Relaxed structures: Cu12As4S13

Biaxial strain was applied to Cu12As4S13 in the (001) plane. Positive strain is tensile. The atoms and the rest of the lattice relaxed, so that the only stress is the imposed one.

Cu12As4S13 (I-43m), unstable to distortion according to a learned potential, relaxed in PBEsol (VASP):
{"group": "I-43m", "cell": {"a": 10.049}, "sites": [["As", "8c", 0.2338, 0.2338, 0.7662], ["Cu", "12d", 0, 0.25, 0.5], ["Cu", "12e", 0, 0, 0.2216], ["S", "2a", 0, 0, 0], ["S", "24g", 0.1197, 0.1197, 0.361]]}

Cu12As4S13 (I-43m), -1% biaxial strain in the (001) plane, relaxed in PBEsol (VASP):
{"group": "I-42m", "cell": {"a": 9.947, "c": 10.191}, "sites": [["As", "8i", 0.2325, 0.2325, 0.7651], ["Cu", "4d", 0, 0.5, 0.25], ["Cu", "4e", 0, 0, 0.2185], ["Cu", "8f", 0, 0.2232, 0], ["Cu", "8g", 0, 0.2471, 0.5], ["S", "2a", 0, 0, 0], ["S", "8i", 0.1196, 0.1196, 0.3586], ["S", "16j", 0.1203, 0.3622, 0.1196]]}

Cu12As4S13 (I-43m), +1% biaxial strain in the (001) plane, relaxed in PBEsol (VASP):
{"group": "I-42m", "cell": {"a": 10.148, "c": 9.917}, "sites": [["As", "8i", 0.2349, 0.2349, 0.7671], ["Cu", "4d", 0, 0.5, 0.25], ["Cu", "4e", 0, 0, 0.2243], ["Cu", "8f", 0, 0.2201, 0], ["Cu", "8g", 0, 0.2522, 0.5], ["S", "2a", 0, 0, 0], ["S", "8i", 0.1198, 0.1198, 0.363], ["S", "16j", 0.1193, 0.36, 0.1198]]}

Cu12As4S13 (I-43m), +2% biaxial strain in the (001) plane, relaxed in PBEsol (VASP):
{"group": "I-42m", "cell": {"a": 10.248, "c": 9.791}, "sites": [["As", "8i", 0.2361, 0.2361, 0.7678], ["Cu", "4d", 0, 0.5, 0.25], ["Cu", "4e", 0, 0, 0.227], ["Cu", "8f", 0, 0.2189, 0], ["Cu", "8g", 0, 0.2536, 0.5], ["S", "2a", 0, 0, 0], ["S", "8i", 0.12, 0.12, 0.3647], ["S", "16j", 0.1189, 0.3591, 0.1196]]}

Cu12As4S13 (I-43m), +2% biaxial strain in the (001) plane, other dimensions held, relaxed in PBEsol (VASP):
{"group": "I-42m", "cell": {"a": 10.248, "c": 10.047}, "sites": [["As", "8i", 0.2372, 0.2372, 0.7646], ["Cu", "4d", 0, 0.5, 0.25], ["Cu", "4e", 0, 0, 0.2238], ["Cu", "8f", 0, 0.2204, 0], ["Cu", "8g", 0, 0.2516, 0.5], ["S", "2a", 0, 0, 0], ["S", "8i", 0.1193, 0.1193, 0.3624], ["S", "16j", 0.1189, 0.36, 0.1192]]}
